Relaxed structures: ScInAl2O6

Biaxial strain was applied to ScInAl2O6 in the (10-10) plane. Positive strain is tensile. The atoms and the rest of the lattice relaxed, so that the only stress is the imposed one.

ScInAl2O6 (R3), -2% biaxial strain in the (10-10) plane, relaxed in PBEsol (VASP):
10
Lattice="-4.3229 -0.0002 -2.9843 -4.3329 -2.5038 1.5067 -4.3329 2.5039 1.507" pbc="T T T"
O -7.649 -0.941 -1.805
O -5.511 1.004 -1.257
O -5.52 -1.567 -0.263
Al -11.031 -0.001 0.035
In -8.142 -0.02 0.007
Al -4.577 0.002 0.02
Sc -1.704 0.017 -0.009
O -7.639 1.994 0.09
O -5.512 0.554 1.558
O -7.658 -1.042 1.771

ScInAl2O6 (R3), -1% biaxial strain in the (10-10) plane, relaxed in PBEsol (VASP):
10
Lattice="-4.3701 -0.0001 -2.9663 -4.3756 -2.5294 1.4911 -4.3756 2.5294 1.4912" pbc="T T T"
O -7.72 -0.948 -1.795
O -5.563 1.017 -1.257
O -5.567 -1.586 -0.262
Al -11.143 0 0.019
In -8.245 -0.009 0.004
Al -4.623 0.001 0.011
Sc -1.739 0.008 -0.004
O -7.716 2.01 0.079
O -5.564 0.565 1.539
O -7.726 -1.056 1.746

ScInAl2O6 (R3), +1% biaxial strain in the (10-10) plane, relaxed in PBEsol (VASP):
10
Lattice="-4.4663 0 -2.9361 -4.46 -2.5805 1.4586 -4.46 2.5805 1.4585" pbc="T T T"
O -7.867 -0.962 -1.781
O -5.667 1.04 -1.264
O -5.665 -1.624 -0.262
Al -11.368 0 -0.022
In -8.447 0.009 -0.006
Al -4.715 -0.001 -0.012
Sc -1.808 -0.007 0.004
O -7.87 2.041 0.053
O -5.666 0.587 1.501
O -7.859 -1.084 1.693

ScInAl2O6 (R3), +2% biaxial strain in the (10-10) plane, relaxed in PBEsol (VASP):
10
Lattice="-4.5154 0.0001 -2.9241 -4.5018 -2.6061 1.4413 -4.5018 2.606 1.4411" pbc="T T T"
O -7.941 -0.969 -1.777
O -5.719 1.051 -1.27
O -5.714 -1.642 -0.264
Al -11.481 0.001 -0.048
In -8.548 0.016 -0.014
Al -4.762 -0.002 -0.026
Sc -1.841 -0.013 0.007
O -7.946 2.057 0.038
O -5.717 0.598 1.481
O -7.925 -1.096 1.664

ScInAl2O6 (R3), +2% biaxial strain in the (10-10) plane, other dimensions held, relaxed in PBEsol (VASP):
10
Lattice="-4.5063 0 -2.9502 -4.5063 -2.606 1.4751 -4.5063 2.606 1.4751" pbc="T T T"
O -7.934 -0.964 -1.776
O -5.714 1.047 -1.272
O -5.713 -1.647 -0.249
Al -11.484 0.001 -0.006
In -8.549 0.009 0.006
Al -4.767 -0.002 -0.006
Sc -1.843 -0.008 0.008
O -7.942 2.053 0.066
O -5.718 0.601 1.521
O -7.931 -1.091 1.708
